Relaxed structures: V3Pd2

In V3Pd2, a fraction x of the V atoms was replaced by Hf. Every composition used one cell of 10 atoms with 6 of these sites, and the atoms and the lattice relaxed.

HfV2Pd2 (Cmcm), relaxed in PBEsol:
{"group": "Cmcm", "cell": {"a": 4.412, "b": 15.592, "c": 4.418}, "sites": [["Hf", "4c", 0, 0.1472, 0.25], ["Pd", "4c", 0, 0.0568, 0.75], ["Pd", "4c", 0, 0.4451, 0.75], ["V", "4c", 0, 0.2507, 0.75], ["V", "4c", 0, 0.3427, 0.25]]}

Hf2VPd2 (I4/mmm), spin-polarized, relaxed in r2SCAN:
{"group": "I4/mmm", "cell": {"a": 3.419, "c": 15.093}, "sites": [["Hf", "4e", 0, 0, 0.3915], ["Pd", "4e", 0, 0, 0.1955], ["V", "2a", 0, 0, 0]]}

Hf2VPd2 (I4/mmm), spin-polarized, relaxed in PBEsol:
{"group": "I4/mmm", "cell": {"a": 3.377, "c": 14.973}, "sites": [["Hf", "4e", 0, 0, 0.3931], ["Pd", "4e", 0, 0, 0.1966], ["V", "2a", 0, 0, 0]]}

Hf2VPd2 (I4/mmm), spin-polarized, relaxed in HSE06:
{"group": "I4/mmm", "cell": {"a": 3.424, "c": 15.163}, "sites": [["Hf", "4e", 0, 0, 0.391], ["Pd", "4e", 0, 0, 0.1953], ["V", "2a", 0, 0, 0]]}

Hf5VPd4 (Cmmm), spin-polarized, unstable to distortion according to a learned potential, relaxed in PBEsol:
{"group": "Cmmm", "cell": {"a": 4.741, "b": 15.807, "c": 4.74}, "sites": [["Hf", "2a", 0, 0, 0], ["Hf", "4i", 0, 0.3863, 0], ["Hf", "4j", 0, 0.1138, 0.5], ["Pd", "4i", 0, 0.1997, 0], ["Pd", "4j", 0, 0.3013, 0.5], ["V", "2c", 0, 0.5, 0.5]]}

Hf3Pd2 (I4/mmm), relaxed in r2SCAN:
{"group": "I4/mmm", "cell": {"a": 3.381, "c": 16.7}, "sites": [["Hf", "2a", 0, 0, 0], ["Hf", "4e", 0, 0, 0.3789], ["Pd", "4e", 0, 0, 0.2006]]}

Hf3Pd2 (I4/mmm), relaxed in PBEsol:
{"group": "I4/mmm", "cell": {"a": 3.353, "c": 16.502}, "sites": [["Hf", "2a", 0, 0, 0], ["Hf", "4e", 0, 0, 0.3798], ["Pd", "4e", 0, 0, 0.2011]]}
